Tetragonal V3BiO4F6 from first principles

The starting structure is that of PbZr3O4F6 (Fm-3m), with Zr replaced by V, and Pb replaced by Bi.

Method
VASP relaxed the atoms and the lattice in PBE+U, with PBE PAW potentials (O, F, V_pv, Bi), a 520 eV cutoff, Gaussian smearing of 0.05 eV, U = 3.25 eV on V d and 4×4×4 k-points along the computed cell's own vectors. r2SCAN was run once at that geometry, with no U, from the same starting spins. The spins are collinear and spin–orbit coupling is left out, so no moment has an orbital part. An atom's moment is the part within a sphere round it, so the atoms' moments needn't add up to the cell's. In a test, such moments on V to Ni lay typically 0.2 to 0.4 μB from measured ordered moments. In a test, a search of spin orders like the one below ended with antiparallel spins for three in four known antiferromagnets, and with parallel ones for seven in eight ferromagnets.

Computing times, on virtual CPUs of a shared Intel Xeon server
Method | k-points | Work | Runs | Total CPU time
PBE+U (VASP) | 4×4×4 | 1 cell of 28 atoms, relaxed | 8 | 5.9 h
r2SCAN (VASP) | 4×4×4 | 1 cell of 28 atoms, fixed geometry | 1 | 2.9 h
A total includes any relaxation, mostly from another method's geometry, and further runs for band edges, spin states, other properties or references, whose cells and meshes can differ.

The PBE+U formation energy is against the pure elements, each relaxed by the same method but with no U on V. It includes the fitted corrections of Wang et al. (2021) that the Materials Project uses: −0.687 eV for each O, −0.462 eV for each F and −1.700 eV for each V. In a test on known compounds, such values lay typically 0.05 eV per atom from measured enthalpies, and over 0.18 in one case of ten. It doesn't show whether the crystal is stable against other compounds.

Structure
The crystal is tetragonal (I4/mmm). Its 28-atom cell in JSON:
{"lattice_angstrom": [[0.0, 5.2227, 5.2668], [5.2227, 0.0, 5.2668], [5.2227, 5.2227, 0.0]], "species": ["O", "O", "O", "O", "O", "O", "O", "O", "F", "F", "F", "F", "F", "F", "F", "F", "F", "F", "F", "F", "V", "V", "V", "V", "V", "V", "Bi", "Bi"], "fractional": [[0.8768, 0.3507, 0.8862], [0.1138, 0.1138, 0.6493], [0.6493, 0.1232, 0.1138], [0.1138, 0.1138, 0.1232], [0.3507, 0.8768, 0.8862], [0.8862, 0.8862, 0.8768], [0.8862, 0.8862, 0.3507], [0.1232, 0.6493, 0.1138], [0.1676, 0.8324, 0.5], [0.4896, 0.8331, 0.1669], [0.1669, 0.5104, 0.4896], [0.5, 0.5, 0.8324], [0.5, 0.5, 0.1676], [0.4896, 0.8331, 0.5104], [0.1669, 0.5104, 0.8331], [0.8331, 0.4896, 0.5104], [0.5104, 0.1669, 0.4896], [0.8331, 0.4896, 0.1669], [0.5104, 0.1669, 0.8331], [0.8324, 0.1676, 0.5], [0.2187, 0.2187, 0.7813], [0.2236, 0.7764, 0.7764], [0.7764, 0.2236, 0.2236], [0.2236, 0.7764, 0.2236], [0.7764, 0.2236, 0.7764], [0.7813, 0.7813, 0.2187], [0.75, 0.75, 0.75], [0.25, 0.25, 0.25]]}

Spin moments in μB, in the same order of atoms:
PBE+U: −0.02 −0.02 0.02 −0.02 −0.02 0.02 0.02 0.02 0.00 0.00 0.00 0.00 0.00 0.00 0.00 0.00 0.00 0.00 0.00 0.00 1.90 1.06 1.06 −1.06 −1.06 −1.90 0.00 0.00
r2SCAN: −0.02 −0.02 0.02 −0.02 −0.02 0.02 0.02 0.02 0.00 0.01 0.00 0.00 0.00 0.00 −0.01 0.01 −0.01 0.00 0.00 0.00 1.77 1.08 1.08 −1.08 −1.08 −1.77 0.00 0.00

Results
Net spin moment of the 28-atom cell: PBE+U gives 0.00 μB, r2SCAN gives 0.00 μB
Formation energy: PBE+U gives −2.583 eV/atom
Volume: PBE+U gives 10.26 Å³ per atom

In PBE+U the state given has antiparallel spins that cancel, and a gap at the computed k-points. Its spins started with sizes of 3 μB on V. The crystal was first relaxed from a start with parallel spins, and two other patterns of signs were then tried at that geometry. The lower lay 21 meV per atom of V below the first state, so it was relaxed in its turn and is the one given. The first had parallel spins, with a net moment of 8.00 μB for this cell. An order that wasn't tried may lie lower. The relaxation kept the symmetry of the atoms and their starting spins. Any distortions of under 0.02 Å were then averaged out. The crystal started in the space group Fm-3m and ended in I4/mmm. That change may belong to this one state at 0 K, and need not be seen in a sample.